BaMgOTe (R3m)

This crystal was derived from BaMgSTe (R3m; itself made from CaMgS2 by substitution) by replacing S by O.

Method
Quantum ESPRESSO relaxed the cell in PBE, with PseudoDojo 0.4.1 norm-conserving PBE pseudopotentials, cutoffs of 80 Ry for the orbitals and 320 Ry for the density, and Gaussian smearing of 0.02 eV. That geometry also served for optB86b-vdW (VASP). A copy was also relaxed with the machine-learned potential SevenNet-l3i5+D3(BJ).

Computing times, on virtual CPUs of a shared server
Method | k-points | One run
PBE (Quantum ESPRESSO) | 8×8×8 | 3.4 min on 2 CPUs
optB86b-vdW (VASP) | 8×8×8 | not given
SevenNet-l3i5+D3(BJ) | n/a | under 1 s on 1 CPU
One run is the wall time to compute the 4-atom cell from scratch, at fixed geometry with those k-points, plus any analysis of its bands, orbitals and charges, which differs between methods.

A machine-learned potential finds that this structure, once disturbed, distorts and gains at least 369 meV per atom. Spin-orbit coupling is left out of the properties listed below, though the crystal holds Te.

Structure
The crystal is trigonal (R3m). Its primitive cell in POSCAR format:
BaMgOTe
1.0
-2.0954 3.6293 0
2.0954 3.6293 0
2.0954 -1.2098 -6.7703
Mg O Te Ba
1 1 1 1
Direct
0.9923 0.5039 0.4884
0.4923 0.2539 0.2384
0.4578 0.7711 0.6866
0.0577 0.9712 0.0865

Ba has 3 O at 2.63 Å; Mg has 3 Te at 2.77 Å.

Properties
Property | PBE | SevenNet-l3i5+D3(BJ) | optB86b-vdW
Band gap (eV) | 1.15 | n/a | 1.11
Formation energy (eV/atom) | −1.521 | −1.612 | n/a
Volume per atom (Å³) | 25.74 | 23.76 | n/a
Harmonic-mean electron mass (m_e) | n/a | n/a | 0.231

In PBE the gap is direct.

Stability
At 0 K, SevenNet-l3i5+D3(BJ) finds it unstable, with imaginary vibration at the zone centre (down to 107i cm⁻¹).